Relaxed structures: In7P2As3Sb2

A uniaxial stress strained In7P2As3Sb2 along [1-100]. Positive strain is tensile. Indices refer to the conventional cell of the ordered crystal (R3m). The atoms and the rest of the lattice relaxed, so that the only stress is the imposed one.

In7P2As3Sb2 (R3m), relaxed in HSE06:
{"group": "R3m", "cell": {"a": 4.364, "c": 74.979}, "sites": [["As", "3a", 0, 0, 0.1079], ["As", "3a", 0, 0, 0.5324], ["As", "3a", 0, 0, 0.9646], ["In", "3a", 0, 0, 0.1432], ["In", "3a", 0, 0, 0.2864], ["In", "3a", 0, 0, 0.4298], ["In", "3a", 0, 0, 0.5675], ["In", "3a", 0, 0, 0.7187], ["In", "3a", 0, 0, 0.8543], ["In", "3a", 0, 0, 0.9998], ["P", "3a", 0, 0, 0.3956], ["P", "3a", 0, 0, 0.82], ["Sb", "3a", 0, 0, 0.2488], ["Sb", "3a", 0, 0, 0.681]]}

In7P2As3Sb2 (R3m), -0.75% uniaxial strain along [1-100], relaxed in r2SCAN:
{"group": "Cm", "cell": {"a": 7.51, "b": 4.384, "c": 25.192, "beta": 95.92}, "sites": [["As", "2a", 0.0314, 0.5, 0.5968], ["As", "2a", 0.1075, 0, 0.3238], ["As", "2a", 0.4641, 0.5, 0.8939], ["In", "2a", 0.0009, 0, 0.9991], ["In", "2a", 0.0682, 0.5, 0.7018], ["In", "2a", 0.1433, 0, 0.4295], ["In", "2a", 0.2193, 0.5, 0.1566], ["In", "2a", 0.2869, 0, 0.8594], ["In", "2a", 0.3542, 0.5, 0.5624], ["In", "2a", 0.4303, 0, 0.2896], ["P", "2a", 0.3195, 0.5, 0.46], ["P", "2a", 0.3954, 0, 0.1871], ["Sb", "2a", 0.1809, 0.5, 0.0435], ["Sb", "2a", 0.2481, 0, 0.7466]]}

In7P2As3Sb2 (R3m), -0.75% uniaxial strain along [1-100], relaxed in PBEsol:
{"group": "Cm", "cell": {"a": 7.475, "b": 4.364, "c": 25.072, "beta": 95.93}, "sites": [["As", "2a", 0.0312, 0.5, 0.5967], ["As", "2a", 0.1075, 0, 0.3238], ["As", "2a", 0.4641, 0.5, 0.8939], ["In", "2a", 0.0013, 0, 0.9992], ["In", "2a", 0.0683, 0.5, 0.7017], ["In", "2a", 0.1433, 0, 0.4296], ["In", "2a", 0.2194, 0.5, 0.1569], ["In", "2a", 0.2869, 0, 0.8595], ["In", "2a", 0.354, 0.5, 0.5621], ["In", "2a", 0.4303, 0, 0.2895], ["P", "2a", 0.3193, 0.5, 0.4597], ["P", "2a", 0.3953, 0, 0.1869], ["Sb", "2a", 0.1812, 0.5, 0.0438], ["Sb", "2a", 0.248, 0, 0.7467]]}

In7P2As3Sb2 (R3m), -0.75% uniaxial strain along [1-100], relaxed in HSE06:
{"group": "Cm", "cell": {"a": 7.502, "b": 4.373, "c": 25.164, "beta": 95.9}, "sites": [["As", "2a", 0.0318, 0.5, 0.5972], ["As", "2a", 0.1077, 0, 0.3238], ["As", "2a", 0.4638, 0.5, 0.8939], ["In", "2a", 0.0005, 0, 0.9992], ["In", "2a", 0.0683, 0.5, 0.7025], ["In", "2a", 0.1434, 0, 0.4296], ["In", "2a", 0.2188, 0.5, 0.1559], ["In", "2a", 0.2862, 0, 0.8592], ["In", "2a", 0.3543, 0.5, 0.5627], ["In", "2a", 0.4302, 0, 0.2893], ["P", "2a", 0.3197, 0.5, 0.4602], ["P", "2a", 0.3952, 0, 0.1868], ["Sb", "2a", 0.1812, 0.5, 0.0432], ["Sb", "2a", 0.249, 0, 0.7465]]}

In7P2As3Sb2 (R3m), -1.5% uniaxial strain along [1-100], relaxed in r2SCAN:
{"group": "Cm", "cell": {"a": 7.454, "b": 4.396, "c": 25.234, "beta": 96.09}, "sites": [["As", "2a", 0.0308, 0.5, 0.5969], ["As", "2a", 0.1072, 0, 0.3239], ["As", "2a", 0.4636, 0.5, 0.8939], ["In", "2a", 0.0017, 0, 0.999], ["In", "2a", 0.0687, 0.5, 0.7017], ["In", "2a", 0.1435, 0, 0.4294], ["In", "2a", 0.2197, 0.5, 0.1566], ["In", "2a", 0.2872, 0, 0.8593], ["In", "2a", 0.3543, 0.5, 0.5623], ["In", "2a", 0.4307, 0, 0.2895], ["P", "2a", 0.319, 0.5, 0.46], ["P", "2a", 0.3952, 0, 0.1871], ["Sb", "2a", 0.1808, 0.5, 0.0437], ["Sb", "2a", 0.2477, 0, 0.7467]]}

In7P2As3Sb2 (R3m), -1.5% uniaxial strain along [1-100], relaxed in PBEsol:
{"group": "Cm", "cell": {"a": 7.418, "b": 4.377, "c": 25.114, "beta": 96.09}, "sites": [["As", "2a", 0.0306, 0.5, 0.5967], ["As", "2a", 0.1071, 0, 0.3239], ["As", "2a", 0.4636, 0.5, 0.894], ["In", "2a", 0.002, 0, 0.9991], ["In", "2a", 0.0687, 0.5, 0.7016], ["In", "2a", 0.1436, 0, 0.4295], ["In", "2a", 0.2198, 0.5, 0.1569], ["In", "2a", 0.2872, 0, 0.8594], ["In", "2a", 0.3542, 0.5, 0.562], ["In", "2a", 0.4307, 0, 0.2894], ["P", "2a", 0.3188, 0.5, 0.4598], ["P", "2a", 0.3951, 0, 0.187], ["Sb", "2a", 0.181, 0.5, 0.044], ["Sb", "2a", 0.2475, 0, 0.7468]]}

In7P2As3Sb2 (R3m), -1.5% uniaxial strain along [1-100], relaxed in HSE06:
{"group": "Cm", "cell": {"a": 7.445, "b": 4.385, "c": 25.199, "beta": 96.07}, "sites": [["As", "2a", 0.0313, 0.5, 0.5973], ["As", "2a", 0.1076, 0, 0.3239], ["As", "2a", 0.4633, 0.5, 0.894], ["In", "2a", 0.0007, 0, 0.9992], ["In", "2a", 0.0684, 0.5, 0.7025], ["In", "2a", 0.1438, 0, 0.4295], ["In", "2a", 0.2193, 0.5, 0.1557], ["In", "2a", 0.2865, 0, 0.8591], ["In", "2a", 0.3545, 0.5, 0.5627], ["In", "2a", 0.4309, 0, 0.2892], ["P", "2a", 0.3194, 0.5, 0.4603], ["P", "2a", 0.3951, 0, 0.1869], ["Sb", "2a", 0.1807, 0.5, 0.0433], ["Sb", "2a", 0.2484, 0, 0.7466]]}

In7P2As3Sb2 (R3m), -2.25% uniaxial strain along [1-100], relaxed in r2SCAN:
{"group": "Cm", "cell": {"a": 7.397, "b": 4.409, "c": 25.275, "beta": 96.27}, "sites": [["As", "2a", 0.03, 0.5, 0.5969], ["As", "2a", 0.1068, 0, 0.324], ["As", "2a", 0.4633, 0.5, 0.894], ["In", "2a", 0.0025, 0, 0.9989], ["In", "2a", 0.0691, 0.5, 0.7016], ["In", "2a", 0.1437, 0, 0.4294], ["In", "2a", 0.2203, 0.5, 0.1565], ["In", "2a", 0.2876, 0, 0.8593], ["In", "2a", 0.3543, 0.5, 0.5622], ["In", "2a", 0.4312, 0, 0.2894], ["P", "2a", 0.3184, 0.5, 0.4601], ["P", "2a", 0.395, 0, 0.1872], ["Sb", "2a", 0.1806, 0.5, 0.0438], ["Sb", "2a", 0.2471, 0, 0.7468]]}

In7P2As3Sb2 (R3m), -2.25% uniaxial strain along [1-100], relaxed in PBEsol:
{"group": "Cm", "cell": {"a": 7.362, "b": 4.391, "c": 25.157, "beta": 96.29}, "sites": [["As", "2a", 0.0297, 0.5, 0.5968], ["As", "2a", 0.1066, 0, 0.324], ["As", "2a", 0.4634, 0.5, 0.8941], ["In", "2a", 0.0031, 0, 0.9989], ["In", "2a", 0.0691, 0.5, 0.7015], ["In", "2a", 0.1437, 0, 0.4294], ["In", "2a", 0.2202, 0.5, 0.1568], ["In", "2a", 0.2879, 0, 0.8594], ["In", "2a", 0.3542, 0.5, 0.5619], ["In", "2a", 0.4311, 0, 0.2893], ["P", "2a", 0.3182, 0.5, 0.4598], ["P", "2a", 0.3947, 0, 0.1871], ["Sb", "2a", 0.1811, 0.5, 0.0441], ["Sb", "2a", 0.2469, 0, 0.7469]]}

In7P2As3Sb2 (R3m), -2.25% uniaxial strain along [1-100], relaxed in HSE06:
{"group": "Cm", "cell": {"a": 7.388, "b": 4.399, "c": 25.247, "beta": 96.22}, "sites": [["As", "2a", 0.0307, 0.5, 0.5973], ["As", "2a", 0.1073, 0, 0.324], ["As", "2a", 0.4636, 0.5, 0.8941], ["In", "2a", 0.0007, 0, 0.999], ["In", "2a", 0.0681, 0.5, 0.7022], ["In", "2a", 0.1441, 0, 0.4294], ["In", "2a", 0.2205, 0.5, 0.1559], ["In", "2a", 0.2876, 0, 0.8591], ["In", "2a", 0.3548, 0.5, 0.5625], ["In", "2a", 0.4315, 0, 0.2891], ["P", "2a", 0.3191, 0.5, 0.4603], ["P", "2a", 0.3956, 0, 0.187], ["Sb", "2a", 0.1795, 0.5, 0.0435], ["Sb", "2a", 0.2469, 0, 0.7468]]}

In7P2As3Sb2 (R3m), -2.25% uniaxial strain along [1-100], other dimensions held, relaxed in r2SCAN:
{"group": "Cm", "cell": {"a": 7.397, "b": 4.369, "c": 25.145, "beta": 95.63}, "sites": [["As", "2a", 0.0363, 0, 0.106], ["As", "2a", 0.3929, 0.5, 0.676], ["As", "2a", 0.4706, 0, 0.4031], ["In", "2a", 0.0685, 0.5, 0.7106], ["In", "2a", 0.1462, 0, 0.4379], ["In", "2a", 0.212, 0.5, 0.1408], ["In", "2a", 0.2785, 0, 0.8434], ["In", "2a", 0.3561, 0.5, 0.5706], ["In", "2a", 0.432, 0, 0.2985], ["In", "2a", 0.4979, 0.5, 0.0012], ["P", "2a", 0.1038, 0.5, 0.8128], ["P", "2a", 0.1814, 0, 0.54], ["Sb", "2a", 0.254, 0.5, 0.2531], ["Sb", "2a", 0.3198, 0, 0.956]]}

In7P2As3Sb2 (R3m), -2.25% uniaxial strain along [1-100], other dimensions held, relaxed in PBEsol:
{"group": "Cm", "cell": {"a": 7.362, "b": 4.348, "c": 25.029, "beta": 95.63}, "sites": [["As", "2a", 0.0362, 0, 0.1059], ["As", "2a", 0.393, 0.5, 0.676], ["As", "2a", 0.4709, 0, 0.4032], ["In", "2a", 0.0685, 0.5, 0.7107], ["In", "2a", 0.1465, 0, 0.4381], ["In", "2a", 0.2117, 0.5, 0.1407], ["In", "2a", 0.2783, 0, 0.8431], ["In", "2a", 0.3562, 0.5, 0.5706], ["In", "2a", 0.4322, 0, 0.2986], ["In", "2a", 0.4974, 0.5, 0.0011], ["P", "2a", 0.1038, 0.5, 0.8129], ["P", "2a", 0.1817, 0, 0.5402], ["Sb", "2a", 0.2543, 0.5, 0.253], ["Sb", "2a", 0.3194, 0, 0.9557]]}

In7P2As3Sb2 (R3m), -2.25% uniaxial strain along [1-100], other dimensions held, relaxed in HSE06:
{"group": "Cm", "cell": {"a": 7.389, "b": 4.364, "c": 25.114, "beta": 95.63}, "sites": [["As", "2a", 0.0368, 0, 0.106], ["As", "2a", 0.3926, 0.5, 0.676], ["As", "2a", 0.4701, 0, 0.4027], ["In", "2a", 0.0683, 0.5, 0.7109], ["In", "2a", 0.1459, 0, 0.4375], ["In", "2a", 0.2127, 0.5, 0.141], ["In", "2a", 0.2791, 0, 0.8442], ["In", "2a", 0.3558, 0.5, 0.5706], ["In", "2a", 0.4319, 0, 0.2978], ["In", "2a", 0.4987, 0.5, 0.001], ["P", "2a", 0.1041, 0.5, 0.8131], ["P", "2a", 0.1809, 0, 0.5398], ["Sb", "2a", 0.2531, 0.5, 0.2532], ["Sb", "2a", 0.3199, 0, 0.9564]]}
